Crystal record: Y3Au2 (Cmmm)

Y3Au2 was derived from Y3Cu2 (Cmmm) by replacing Cu by Au.

How was it computed?
r2SCAN: meta-GGA DFT, gave the structure
HSE06: hybrid DFT, relaxed for itself

Computing times, on virtual CPUs of a shared AMD EPYC server
Method | k-points | One run
r2SCAN | 9×9×10 | 79 s on 1 CPU
r2SCAN+SOC | 9×9×10 | 1.8 min on 2 CPUs
HSE06 | 7×7×8 | 75 s on 6 CPUs
One run is the wall time to compute the 5-atom cell from scratch, at fixed geometry with those k-points, plus any analysis of its bands, orbitals and charges, which differs between methods.

The plasma energy is the unscreened one, from the bands' slopes on the Fermi surface, which was sampled on a fine grid of its own, and not on the k-mesh. It is not the plasmon's energy, which is shifted by transitions between bands. Among metals that have been measured, Drude fits to optical data mostly come within 10% of such values for simple and noble metals. They are up to about 40% lower for transition metals and their compounds, and lower still for strongly correlated ones. The mean over directions is a root mean square. Spin-orbit coupling can matter with Au: in tests on metals with 5d elements, it lowered the plasma energy by 5% typically and 17% at most. The product ρλ of resistivity and mean free path follows from the Fermi surface alone, which was sampled on a fine grid of its own, and not on the k-mesh. It assumes one mean free path λ for all electrons, and gives neither ρ nor λ by itself. The smaller it is, the less resistivity a thin film's or wire's surfaces add. As a guide to real films it is rough: among metals that have been measured, fits to resistivity against thickness match it for some, and are larger for most, at times tenfold. The mean over directions is a harmonic one. Spin-orbit coupling can matter with Au: in tests on W and Pt, it raised ρλ by 10 to 25%. HSE06 tends to make a metal's bands too wide and its moments too large, so a GGA is often nearer to measurement.

Where are the atoms?
Orthorhombic, Cmmm (No. 65), with a = 4.651 Å, b = 15.183 Å, c = 3.779 Å
Au 4i (0, 0.1911, 0)
Y 2a (0, 0, 0), 4j (0, 0.3496, 1/2)

What is known of its stability?
At 0 K, PBEsol in a DFT program finds no imaginary vibration in a supercell of 180 atoms, though the machine-learned potential PET-OMAD-S finds a vibration that is very soft or unstable.

What does the calculation predict?
Property | r2SCAN | HSE06
Formation energy (eV/atom) | −0.719 | −0.684
Volume per atom (Å³) | 26.69 | 26.83
Drude plasma energy (mean over directions), in eV | 3.11 | n/a
Resistivity times mean free path, ρλ (mean over directions), in 10⁻¹⁶ Ω m² | 18.4 | n/a

It has no band gap in r2SCAN. It has none in HSE06 either.